Orthorhombic Cd3Zn2S2Te3 from first principles

The starting structure is that of CdTe (F-43m), with 2/5 of the Te replaced by S and 2/5 of the Cd replaced by Zn in one ordered arrangement.

How was it computed?
We optimised the atoms and lattice with plane-wave HSE06 in our DFT code, keeping the symmetry. For comparison we relaxed it with r2SCAN (our DFT code) and the machine-learned potential PET-OMAD-S.

Computing times, on virtual CPUs of a shared AMD EPYC server
Method | k-points | One run
HSE06 (our DFT code) | 6×6×6 | 2.5 min on 12 CPUs
r2SCAN (our DFT code) | 6×6×6 | 3.4 min on 1 CPU
r2SCAN+rVV10 (our DFT code) | 6×6×6 | 94 s on 1 CPU
HISS (our DFT code) | 4×4×4 | 98 s on 4 CPUs
PET-OMAD-S | n/a | under 1 s on 1 CPU
One run is the wall time to compute the 10-atom cell from scratch, at fixed geometry with those k-points, plus any analysis of its bands, orbitals and charges, which differs between methods. Semilocal runs correct the energies, forces and stresses of HISS (our DFT code) for a coarse k-mesh, and a single run's time leaves them out.

Spin-orbit coupling is left out of the properties listed below, though the crystal holds Te. The formation energy's elemental references include the S8 molecule.

What does the calculation predict?
Band gap (eV): HSE06 gives 1.51, r2SCAN gives 1.13
Formation energy (eV/atom): HSE06 gives −0.660, r2SCAN gives −0.647, PET-OMAD-S gives −0.473
Volume per atom (Å³): HSE06 gives 28.52, r2SCAN gives 28.28, PET-OMAD-S gives 27.60
Bulk modulus (GPa): PET-OMAD-S gives 51
Harmonic-mean electron mass (m_e): r2SCAN gives 0.115
Harmonic-mean hole mass (m_e): r2SCAN gives 0.29

In HSE06 the gap is direct. Local-orbital LDA in the program CP2K disagrees on the band gap, giving 0.44 eV. PBEsol in our DFT code disagrees on the band gap, giving 0.62 eV.

What is known of its stability?
At 0 K, PBEsol in our DFT code finds no imaginary vibration at the zone centre.

Where are the atoms?
The crystal is orthorhombic, Imm2 (No. 44), with a = 4.331 Å, b = 4.332 Å, c = 30.408 Å. Its sites are S 2b (0, 1/2, 0.3649), 2b (1/2, 0, 0.4382); Zn 2a (0, 0, 0.4015), 2a (0, 0, 0.5931); Cd 2a (0, 0, 0.9842), 2a (0, 0, 0.8188), 2a (0, 0, 0.2022); Te 2b (1/2, 0, 0.2605), 2b (0, 1/2, 0.1436), 2b (1/2, 0, 0.0429).